Relaxed structures: YSc4InN6

In YSc4InN6, one Sc atom in 12 (site 2 of 2) was replaced by Zr or Hf. All runs used one cell of 36 atoms, in which the atoms and the lattice relaxed.

Zr substituting for Sc (site 2 of 2) in YSc4InN6 (C2/m), 1 in 12, relaxed in PBEsol (VASP):
36
Lattice="0.9374 -4.8808 5.2762 0.9374 4.8808 5.2762 -7.4407 0 5.2659" pbc="T T T"
Y -0.005 0.01 0.017
N 0.015 -3.155 3.96
N 0.02 0.001 3.956
N 0.039 3.157 3.95
Sc -1.855 -3.238 5.273
Sc -4.636 -1.634 5.287
Sc 0.926 -1.634 5.259
Y -1.855 -0.002 5.273
Sc 0.931 1.631 5.292
Sc -1.855 3.249 5.273
N -3.726 -3.155 6.585
N -0.93 -1.727 6.593
N -3.73 0.001 6.589
N -0.936 1.733 6.584
N -3.75 3.157 6.595
In -2.762 -4.862 7.911
Sc -5.576 -3.226 7.906
Sc -0.004 -3.233 7.916
Sc -2.781 -1.65 7.907
In -5.576 -0.045 7.906
In -0.012 0.018 7.911
Sc -2.77 1.648 7.906
Zr -5.576 3.229 7.906
Sc 0.007 3.231 7.915
N -1.838 -3.148 9.238
N -4.631 -1.736 9.23
N -1.84 0.001 9.227
N -4.641 1.737 9.219
N -1.843 3.154 9.229
N -4.641 4.863 9.214
Sc -3.705 -3.249 10.53
Y -3.706 0.01 10.529
N -5.573 -3.143 11.869
N -5.573 -0.017 11.874
N 0.004 0.001 11.871
N -5.583 3.144 11.858

Hf substituting for Sc (site 2 of 2) in YSc4InN6 (C2/m), 1 in 12, relaxed in PBEsol (VASP):
36
Lattice="0.9356 -4.8763 5.2705 0.9356 4.8763 5.2705 -7.437 0 5.2619" pbc="T T T"
Y -0.001 0.01 0.018
N 0.054 3.157 3.937
N 0.016 -3.153 3.958
N 0.022 0.002 3.954
Sc -1.855 -3.236 5.268
Sc -4.634 -1.633 5.279
Sc 0.924 -1.633 5.256
Y -1.855 -0.002 5.268
Sc 0.93 1.631 5.284
Sc -1.855 3.248 5.268
N -3.726 -3.153 6.577
N -0.929 -1.724 6.587
N -3.732 0.002 6.581
N -0.936 1.733 6.576
N -3.765 3.157 6.598
In -2.763 -4.858 7.902
Sc -5.574 -3.226 7.899
Sc -0.002 -3.229 7.907
Sc -2.78 -1.649 7.899
In -5.574 -0.044 7.899
In -0.012 0.018 7.903
Sc -2.772 1.647 7.898
Hf -5.574 3.226 7.899
Sc 0.005 3.227 7.907
N -1.838 -3.143 9.23
N -4.629 -1.736 9.222
N -1.841 0.001 9.218
N -4.648 1.745 9.199
N -1.845 3.152 9.219
N -4.649 4.844 9.19
Sc -3.705 -3.245 10.521
Y -3.709 0.01 10.518
N -5.583 3.14 11.846
N -5.564 -3.131 11.868
N -5.563 -0.032 11.878
N 0.002 0.001 11.858
